Relaxed structures: SiC

In SiC, a fraction x of the Si atoms was replaced by Zr. Every composition used one cell of 16 atoms with 8 of these sites, and the atoms and the lattice relaxed.

ZrC (P63/mmc), relaxed in PBE (Quantum ESPRESSO):
{"group": "P6_3/mmc", "cell": {"a": 3.888, "c": 4.709}, "sites": [["C", "2d", "1/3", "2/3", 0.75], ["Zr", "2c", "1/3", "2/3", 0.25]]}
